Relaxed structures: BeGePAs

In BeGePAs, a fraction x of the Be atoms was replaced by Zn. Every composition used one cell of 8 atoms with 2 of these sites, and the atoms and the lattice relaxed.

BeGePAs (Cc), relaxed in LDA (GPAW):
{"group": "Cc", "cell": {"a": 7.404, "b": 7.404, "c": 6.427, "beta": 125.12}, "sites": [["As", "4a", 0.3837, 0.3914, 0.7498], ["Be", "4a", 0.4997, 0.3664, 0.5], ["Ge", "4a", 0.4862, 0.1198, 0], ["P", "4a", 0.3528, 0.1396, 0.2502]]}

BeGePAs (Cc), relaxed in MS-PBEl (VASP):
{"group": "Cc", "cell": {"a": 7.512, "b": 7.512, "c": 6.51, "beta": 125.18}, "sites": [["As", "4a", 0.3816, 0.3897, 0.7494], ["Be", "4a", 0.0002, 0.1343, 0.9997], ["Ge", "4a", 0.4856, 0.1202, 0.0004], ["P", "4a", 0.3551, 0.1369, 0.2505]]}

BeGePAs (Cc), relaxed in HSEsol+SOC (our DFT code):
{"group": "Cc", "cell": {"a": 7.425, "b": 7.426, "c": 6.438, "beta": 125.15}, "sites": [["As", "4a", 0.382, 0.3896, 0.7499], ["Be", "4a", 0.4996, 0.3667, 0.5], ["Ge", "4a", 0.4864, 0.1197, 0], ["P", "4a", 0.3546, 0.1378, 0.2501]]}

BeZnGe2P2As2 (P1), relaxed in PBEsol (our DFT code):
8
Lattice="3.8173 -3.8177 -0.0008 3.8176 3.818 0.0104 -3.8054 0.0079 5.3853" pbc="T T T"
Ge 3.924 0.917 0.006
P 3.985 -0.948 1.411
As 3.765 2.881 1.412
Ge 2.018 -0.912 2.696
Be 1.913 2.798 2.701
As -1.852 0.836 3.987
P 1.976 1.056 3.987
Zn 0.01 -2.778 5.385

BeZnGe2P2As2 (P1), relaxed in r2SCAN (our DFT code):
8
Lattice="3.8326 -3.833 -0.0015 3.8329 3.8333 0.01 -3.8214 0.008 5.3989" pbc="T T T"
Zn 3.832 -2.801 0
Ge 3.938 0.921 0.006
P 3.988 -0.945 1.411
As 3.793 2.882 1.412
Ge 2.024 -0.915 2.703
Be 1.922 2.813 2.708
As -1.852 0.855 3.999
P 1.975 1.05 3.999

BeZnGe2P2As2 (P1), relaxed in LDA (GPAW):
8
Lattice="3.7876 -3.7878 -0.0011 3.7876 3.7879 0.009 -3.7767 0.0071 5.347" pbc="T T T"
Zn 3.786 -2.767 0
Ge 3.892 0.91 0.005
P 3.957 -0.95 1.397
As -0.056 -0.924 1.389
Ge 2 -0.905 2.676
Be 1.899 2.778 2.681
As -1.847 0.828 3.961
P 1.968 1.052 3.96

BeZnGe2P2As2 (P1), relaxed in MS-PBEl (VASP):
8
Lattice="3.8506 -3.8482 0.0014 3.8527 3.8503 0.0072 -3.8402 0.0031 5.4121" pbc="T T T"
Zn 3.843 -2.828 0.012
P 4.011 -0.946 1.414
As 3.812 2.886 1.416
Ge 2.041 -0.912 2.701
Be 1.93 2.828 2.719
As -1.865 0.865 4.011
P 1.984 1.055 4.007
Ge 0.121 0.921 5.407

BeZnGe2P2As2 (P1), relaxed in HSEsol+SOC (our DFT code):
8
Lattice="3.8066 -3.8071 -0.0008 3.807 3.8075 0.011 -3.7943 0.0082 5.3603" pbc="T T T"
Zn 3.808 -2.785 0
Ge 3.91 0.915 0.007
P 3.962 -0.933 1.406
As 3.767 2.857 1.407
Ge 2.01 -0.909 2.684
Be 1.91 2.796 2.69
As -1.833 0.849 3.967
P 1.957 1.043 3.967

ZnGePAs (Cc), relaxed in LDA (GPAW):
{"group": "Cc", "cell": {"a": 7.759, "b": 7.759, "c": 6.653, "beta": 125.35}, "sites": [["As", "4a", 0.3689, 0.3779, 0.7502], ["Ge", "4a", 0.4867, 0.1203, 0.9999], ["P", "4a", 0.3664, 0.1243, 0.2498], ["Zn", "4a", 0.0005, 0.1347, 0.0002]]}

ZnGePAs (Cc), relaxed in MS-PBEl (VASP):
{"group": "Cc", "cell": {"a": 7.89, "b": 7.898, "c": 6.765, "beta": 125.41}, "sites": [["As", "4a", 0.3667, 0.3747, 0.7505], ["Ge", "4a", 0.4869, 0.119, 0.9998], ["P", "4a", 0.3692, 0.1223, 0.2495], ["Zn", "4a", 0.4996, 0.3671, 0.5001]]}

ZnGePAs (Cc), relaxed in HSEsol+SOC (our DFT code):
{"group": "Cc", "cell": {"a": 7.822, "b": 7.824, "c": 6.677, "beta": 125.49}, "sites": [["As", "4a", 0.3657, 0.3747, 0.7502], ["Ge", "4a", 0.487, 0.1202, 0.9999], ["P", "4a", 0.3696, 0.1212, 0.2497], ["Zn", "4a", 0.0002, 0.134, 0.0001]]}
